Relaxed structures: GaSb

In GaSb, one Ga atom in 16 was replaced by Li, Mn or Ag. All runs used one cell of 32 atoms, in which the atoms and the lattice relaxed.

GaSb (F-43m), relaxed in MS0 (VASP):
{"group": "F-43m", "cell": {"a": 6.118}, "sites": [["Ga", "4a", 0, 0, 0], ["Sb", "4d", 0.25, 0.25, 0.75]]}

Li substituting for Ga in GaSb (F-43m), 1 in 16, relaxed in r2SCAN (our DFT code):
{"group": "I-43m", "cell": {"a": 12.244}, "sites": [["Ga", "6b", 0, 0, 0.5], ["Ga", "24g", 0.0034, 0.2494, 0.2494], ["Li", "2a", 0, 0, 0], ["Sb", "8c", 0.1235, 0.1235, 0.1235], ["Sb", "24g", 0.1241, 0.1241, 0.6266]]}

Li substituting for Ga in GaSb (F-43m), 1 in 16, relaxed in PBEsol (our DFT code):
{"group": "I-43m", "cell": {"a": 12.191}, "sites": [["Ga", "6b", 0, 0, 0.5], ["Ga", "24g", 0.0036, 0.2493, 0.2493], ["Li", "2a", 0, 0, 0], ["Sb", "8c", 0.1225, 0.1225, 0.1225], ["Sb", "24g", 0.1241, 0.1241, 0.6268]]}

Li substituting for Ga in GaSb (F-43m), 1 in 16, relaxed in r2SCAN+rVV10 (our DFT code):
{"group": "I-43m", "cell": {"a": 12.186}, "sites": [["Ga", "6b", 0, 0, 0.5], ["Ga", "24g", 0.0034, 0.2494, 0.2494], ["Li", "2a", 0, 0, 0], ["Sb", "8c", 0.123, 0.123, 0.123], ["Sb", "24g", 0.1242, 0.1242, 0.6266]]}

Mn substituting for Ga in GaSb (F-43m), 1 in 16, spin-polarized, relaxed in r2SCAN (our DFT code):
{"group": "I-43m", "cell": {"a": 12.265}, "sites": [["Ga", "6b", 0, 0, 0.5], ["Ga", "24g", 0.0016, 0.2503, 0.2503], ["Mn", "2a", 0, 0, 0], ["Sb", "8c", 0.1254, 0.1254, 0.1254], ["Sb", "24g", 0.1243, 0.1243, 0.6259]]}

Mn substituting for Ga in GaSb (F-43m), 1 in 16, spin-polarized, relaxed in PBEsol (our DFT code):
{"group": "I-43m", "cell": {"a": 12.2}, "sites": [["Ga", "6b", 0, 0, 0.5], ["Ga", "24g", 0.0018, 0.2497, 0.2497], ["Mn", "2a", 0, 0, 0], ["Sb", "8c", 0.123, 0.123, 0.123], ["Sb", "24g", 0.1245, 0.1245, 0.6261]]}

Mn substituting for Ga in GaSb (F-43m), 1 in 16, spin-polarized, relaxed in r2SCAN+rVV10 (our DFT code):
{"group": "I-43m", "cell": {"a": 12.21}, "sites": [["Ga", "6b", 0, 0, 0.5], ["Ga", "24g", 0.0016, 0.2503, 0.2503], ["Mn", "2a", 0, 0, 0], ["Sb", "8c", 0.1253, 0.1253, 0.1253], ["Sb", "24g", 0.1243, 0.1243, 0.6259]]}

Mn substituting for Ga in GaSb (F-43m), 1 in 16, spin-polarized, relaxed in MS0 (VASP):
{"group": "I-43m", "cell": {"a": 12.259}, "sites": [["Ga", "6b", 0, 0, 0.5], ["Ga", "24g", 0, 0.2481, 0.2481], ["Mn", "2a", 0, 0, 0], ["Sb", "8c", 0.1241, 0.1241, 0.1241], ["Sb", "24g", 0.1247, 0.3747, 0.3747]]}

Ag substituting for Ga in GaSb (F-43m), 1 in 16, relaxed in r2SCAN (our DFT code):
{"group": "I-43m", "cell": {"a": 12.263}, "sites": [["Ag", "2a", 0, 0, 0], ["Ga", "6b", 0, 0, 0.5], ["Ga", "24g", 0.0024, 0.2501, 0.2501], ["Sb", "8c", 0.1255, 0.1255, 0.1255], ["Sb", "24g", 0.1239, 0.1239, 0.6265]]}

Ag substituting for Ga in GaSb (F-43m), 1 in 16, relaxed in PBEsol (our DFT code):
{"group": "I-43m", "cell": {"a": 12.208}, "sites": [["Ag", "2a", 0, 0, 0], ["Ga", "6b", 0, 0, 0.5], ["Ga", "24g", 0.0027, 0.2501, 0.2501], ["Sb", "8c", 0.1249, 0.1249, 0.1249], ["Sb", "24g", 0.1239, 0.1239, 0.6267]]}

Ag substituting for Ga in GaSb (F-43m), 1 in 16, relaxed in r2SCAN+rVV10 (our DFT code):
{"group": "I-43m", "cell": {"a": 12.206}, "sites": [["Ag", "2a", 0, 0, 0], ["Ga", "6b", 0, 0, 0.5], ["Ga", "24g", 0.0024, 0.2501, 0.2501], ["Sb", "8c", 0.1254, 0.1254, 0.1254], ["Sb", "24g", 0.124, 0.124, 0.6265]]}
